Monoclinic GaSeI from first principles

GaSeI was built from AlSeI (C2/m) by replacing Al by Ga.

VASP relaxed the cell in HSE06+D3, with PBE PAW potentials (Ga_d, Se, I_GW), a 450 eV cutoff, Gaussian smearing of 0.02 eV, 25% exact exchange screened at 0.2 1/Å, and energies, forces and stresses corrected to twice the k-points along each axis by r2SCAN's change. That geometry also served for MS2 (GPAW). A copy was also relaxed with r2SCAN+D3(BJ) (our DFT code).

Computing times, on virtual CPUs of a shared AMD EPYC server
Method | k-points | One run
HSE06+D3 (VASP) | 3×2×3 | not given
r2SCAN+D3(BJ) (our DFT code) | 6×4×6 | 66 s on 1 CPU
MS2 (GPAW) | 6×4×6 | not given
DD-r2SCANH (VASP) | 4×2×4 | not given
One run is the wall time to compute the 6-atom cell from scratch, at fixed geometry with those k-points, plus any analysis of its bands, orbitals and charges, which differs between methods. One run of DD-r2SCANH (VASP) leaves out the run for its permittivity. Semilocal runs correct the energies, forces and stresses of HSE06+D3 (VASP) for a coarse k-mesh, and a single run's time leaves them out.

Spin-orbit coupling is left out of the properties listed below, though the crystal holds I. The formation energy's elemental references include the I2 molecule. HSE06+D3 (VASP): In tests on layered crystals, this functional mostly had a layer's own lattice within 1%, but put the layers 2 to 3% too far apart. The HSE06+D3 k-mesh is coarse, which can put its gap about 0.1 eV off.

Property | Method and value
Band gap (eV) | HSE06+D3 gives 2.06, r2SCAN+D3(BJ) gives 1.35, MS2 gives 1.40
Formation energy (eV/atom) | r2SCAN+D3(BJ) gives −0.748
Volume per atom (Å³) | HSE06+D3 gives 33.62, r2SCAN+D3(BJ) gives 31.90
Harmonic-mean electron mass (m_e) | r2SCAN+D3(BJ) gives 0.394
Harmonic-mean hole mass (m_e) | r2SCAN+D3(BJ) gives 0.62
Highest TO phonon at Γ (cm⁻¹) | HSE06+D3 gives 290, r2SCAN+D3(BJ) gives 284

In HSE06+D3 the gap is nearly direct; the valence edge is mainly I p. The hybrid DD-r2SCANH in the program VASP disagrees on the band gap, giving 2.73 eV. Local-orbital LDA in the program CP2K disagrees on the harmonic-mean hole mass, giving 0.42 m_e.

At 0 K, HSE06+D3 finds no imaginary vibration at the zone centre.

The crystal is monoclinic, C2/m (No. 12), with a = 15.243 Å, b = 3.920 Å, c = 7.205 Å, β = 110.4°. Its sites are Ga 4i (0.1791, 0, 0.060); Se 4i (0.3520, 0, 0.163); I 4i (0.1073, 0, 0.321).